Crystal record: BaZn3 (P4/mmm)

BaZn3 was derived from BaMg3 (Pmmm) by replacing Mg by Zn.

How was it computed?
The geometry is from PBEsol (our DFT code, 420 eV cutoff) under symmetry constraints. Values from the machine-learned potential PET-OMat-S follow a separate relaxation.

Computing times, on virtual CPUs of a shared AMD EPYC server
Method | k-points | One run
PBEsol (our DFT code) | 11×11×5 | 23 s on 1 CPU
r2SCAN (our DFT code) | 11×11×5 | 22 s on 1 CPU
MS-PBEl (VASP) | 11×11×5 | not given
HSE06 (our DFT code) | 9×9×4 | 62 s on 2 CPUs
PET-OMat-S | n/a | under 1 s on 1 CPU
One run is the wall time to compute the 4-atom cell from scratch, at fixed geometry with those k-points, plus any analysis of its bands, orbitals and charges, which differs between methods.

A machine-learned potential finds that this structure, once disturbed, distorts and gains at least 186 meV per atom. The plasma energy is the unscreened one, from the bands' slopes on the Fermi surface, which was sampled on a fine grid of its own, and not on the k-mesh. It is not the plasmon's energy, which is shifted by transitions between bands. Among metals that have been measured, Drude fits to optical data mostly come within 10% of such values for simple and noble metals. They are up to about 40% lower for transition metals and their compounds, and lower still for strongly correlated ones. The mean over directions is a root mean square, and can be far from the value in any one direction: here the values in the basal plane and along c differ by a factor of up to 1.6. The product ρλ of resistivity and mean free path follows from the Fermi surface alone, which was sampled on a fine grid of its own, and not on the k-mesh. It assumes one mean free path λ for all electrons, and gives neither ρ nor λ by itself. The smaller it is, the less resistivity a thin film's or wire's surfaces add. As a guide to real films it is rough: among metals that have been measured, fits to resistivity against thickness match it for some, and are larger for most, at times tenfold. The mean over directions is a harmonic one, and can be far from the value in any one direction: here the values in the basal plane and along c differ by a factor of up to 2.3.

Where are the atoms?
data_BaZn3
_symmetry_space_group_name_H-M 'P4/mmm'
_symmetry_Int_Tables_number 123
_cell_length_a 3.408
_cell_length_b 3.408
_cell_length_c 7.423
_cell_angle_alpha 90
_cell_angle_beta 90
_cell_angle_gamma 90
loop_
_atom_site_label
_atom_site_fract_x
_atom_site_fract_y
_atom_site_fract_z
Zn1 0 0 0.5
Zn2 0.5 0.5 0.3234
Ba1 0 0 0

What does the calculation predict?
Property | Method and value
Formation energy (eV/atom) | PBEsol gives 0.024, PET-OMat-S gives 0.005
Volume per atom (Å³) | PBEsol gives 21.55, PET-OMat-S gives 23.73
Drude plasma energy (mean over directions), in eV | PBEsol gives 5.68
Resistivity times mean free path, ρλ (mean over directions), in 10⁻¹⁶ Ω m² | PBEsol gives 11.5

It has no band gap in PBEsol. It has none in HSE06 either.

What is known of its stability?
At 0 K, PBEsol finds no imaginary vibration at the zone centre, though r2SCAN in our DFT code finds almost no stiffness against one strain. In PBEsol it is unstable against its elements.